Relaxed structures: In2Al2N3P

The amount of Ge in In2Al2N3P was varied, by putting it in place of one N atom (site 1 of 3) in cells of 32 and 16 atoms. In each cell the atoms and the lattice relaxed.

In2Al2N3P (Pmm2), relaxed in r2SCAN (VASP):
{"group": "Pmm2", "cell": {"a": 3.425, "b": 3.534, "c": 9.849}, "sites": [["Al", "1a", 0, 0, 0.5118], ["Al", "1a", 0, 0, 0.9633], ["In", "1d", 0.5, 0.5, 0.2902], ["In", "1d", 0.5, 0.5, 0.7351], ["N", "1b", 0, 0.5, 0.6015], ["N", "1c", 0.5, 0, 0.4204], ["N", "1c", 0.5, 0, 0.8667], ["P", "1b", 0, 0.5, 0.1109]]}

Ge substituting for N (site 1 of 3) in In2Al2N3P (Pmm2), 8.33% Ge, relaxed in r2SCAN (VASP):
{"group": "Fmm2", "cell": {"a": 7.139, "b": 13.729, "c": 20.384}, "sites": [["Al", "8c", 0, 0.1216, 0.6333], ["Al", "8c", 0, 0.1229, 0.8548], ["Al", "8c", 0, 0.1266, 0.3536], ["Al", "8c", 0, 0.1454, 0.1384], ["Ge", "4a", 0, 0, 0.0804], ["In", "8b", 0.25, 0.25, 0.0218], ["In", "8b", 0.25, 0.25, 0.2484], ["In", "8d", 0.2226, 0, 0.5108], ["In", "8d", 0.2461, 0, 0.2409], ["N", "4a", 0, 0, 0.3078], ["N", "4a", 0, 0, 0.5864], ["N", "4a", 0, 0, 0.8067], ["N", "8c", 0, 0.2396, 0.5841], ["N", "8c", 0, 0.2485, 0.8098], ["N", "16e", 0.2459, 0.1302, 0.6808], ["P", "16e", 0.2465, 0.1301, 0.426]]}

Ge substituting for N (site 1 of 3) in In2Al2N3P (Pmm2), 8.33% Ge, relaxed in PBEsol (Quantum ESPRESSO):
{"group": "Fmm2", "cell": {"a": 7.122, "b": 13.693, "c": 20.341}, "sites": [["Al", "8c", 0, 0.1213, 0.8835], ["Al", "8c", 0, 0.1229, 0.1044], ["Al", "8c", 0, 0.1267, 0.6033], ["Al", "8c", 0, 0.1454, 0.389], ["Ge", "4a", 0, 0, 0.3299], ["In", "8b", 0.25, 0.25, 0.2729], ["In", "8b", 0.25, 0.25, 0.4983], ["In", "8d", 0.2209, 0, 0.7601], ["In", "8d", 0.2458, 0, 0.4912], ["N", "4a", 0, 0, 0.0561], ["N", "4a", 0, 0, 0.5575], ["N", "4a", 0, 0, 0.8357], ["N", "8c", 0, 0.2396, 0.834], ["N", "8c", 0, 0.2484, 0.0591], ["N", "16e", 0.246, 0.1299, 0.931], ["P", "16e", 0.2467, 0.1316, 0.6763]]}

Ge substituting for N (site 1 of 3) in In2Al2N3P (Pmm2), 16.7% Ge, relaxed in r2SCAN (VASP):
16
Lattice="3.4743 3.6235 0 3.4743 -3.6235 0 -3.4743 0 -10.4058" pbc="T T T"
P 0 -1.812 -9.434
P 0 1.812 -9.434
In 1.737 -1.574 -7.543
In 1.737 1.574 -7.543
Ge -1.737 0 -6.195
N 1.737 0 -5.967
Al 0.184 0 -4.868
Al 3.29 0 -4.868
N 3.474 -1.812 -3.945
N 3.474 1.812 -3.945
In 1.737 -1.876 -2.67
In 1.737 1.876 -2.67
N 1.737 0 -1.454
N 5.211 0 -1.328
Al 0.049 0 -0.489
Al 3.426 0 -0.489

Ge substituting for N (site 1 of 3) in In2Al2N3P (Pmm2), 16.7% Ge, relaxed in PBEsol (Quantum ESPRESSO):
16
Lattice="3.4668 3.616 0 3.4668 -3.616 0 -3.4668 0 -10.3619" pbc="T T T"
P 0 -1.808 -9.385
P 0 1.808 -9.385
In 1.733 -1.557 -7.511
In 1.733 1.557 -7.511
Ge -1.733 0 -6.178
N 1.733 0 -5.95
Al 0.184 0 -4.835
Al 3.283 0 -4.835
N 3.467 -1.808 -3.924
N 3.467 1.808 -3.924
In 1.733 -1.875 -2.656
In 1.733 1.875 -2.656
N 1.733 0 -1.467
N 5.2 0 -1.326
Al 0.052 0 -0.494
Al 3.415 0 -0.494
